Crystal record: MoSiC2 (P-4m2)

This crystal was derived from MoSiC2 (R3m; itself made from SiC by substitution) by rearranging the Si and Mo atoms into a pattern of space group Pm.

How was it computed?
The DFT code relaxed the cell in PBE, with the DFT code's soft PAW datasets, plane waves to 420 eV, Gaussian smearing of 0.1 eV. A copy was also relaxed with the machine-learned potential PET-OMat-S.

Computing times, on virtual CPUs of a shared Intel Xeon (Granite Rapids) server
Method | k-points | One run
PBE | 11×11×7 | 26 s on 1 CPU
r2SCAN | 11×11×7 | 12 s on 1 CPU
PET-OMat-S | n/a | under 1 s on 1 CPU
One run is the wall time to compute the 4-atom cell from scratch, at fixed geometry with those k-points, plus any analysis of its bands, orbitals and charges, which differs between methods.

The density of states is a broadened average over interpolated bands, and can be 20% or more from the value at the Fermi level itself. The formation energy's elemental references include diamond-cubic C. The Fermi velocity is from interpolated bands, which at times puts it 10 to 20% too low.

Where are the atoms?
Tetragonal, P-4m2 (No. 115), with a = 3.142 Å, c = 4.808 Å
C 2g (0, 1/2, 0.272)
Si 1d (0, 0, 1/2)
Mo 1b (1/2, 1/2, 0)

What does the calculation predict?
Formation energy (eV/atom): PBE gives 0.387, PET-OMat-S gives 0.359
Volume per atom (Å³): PBE gives 11.86, PET-OMat-S gives 11.72
Bulk modulus (GPa): PBE gives 204, PET-OMat-S gives 209
Density of states at E_F (states/eV per atom): PBE gives 0.71
Shear modulus (GPa): PBE gives 60, PET-OMat-S gives 54
Debye temperature from elasticity (K): PBE gives 499, PET-OMat-S gives 476
Highest phonon at Γ (cm⁻¹): PBE gives 685, PET-OMat-S gives 685
Mean Fermi velocity (10⁵ m/s): PBE gives 3.8

It has no band gap in PBE, and the states at the Fermi level are mainly Mo d.

What is known of its stability?
At 0 K, PBE finds no imaginary vibration at the zone centre. In PBE it is unstable against its elements.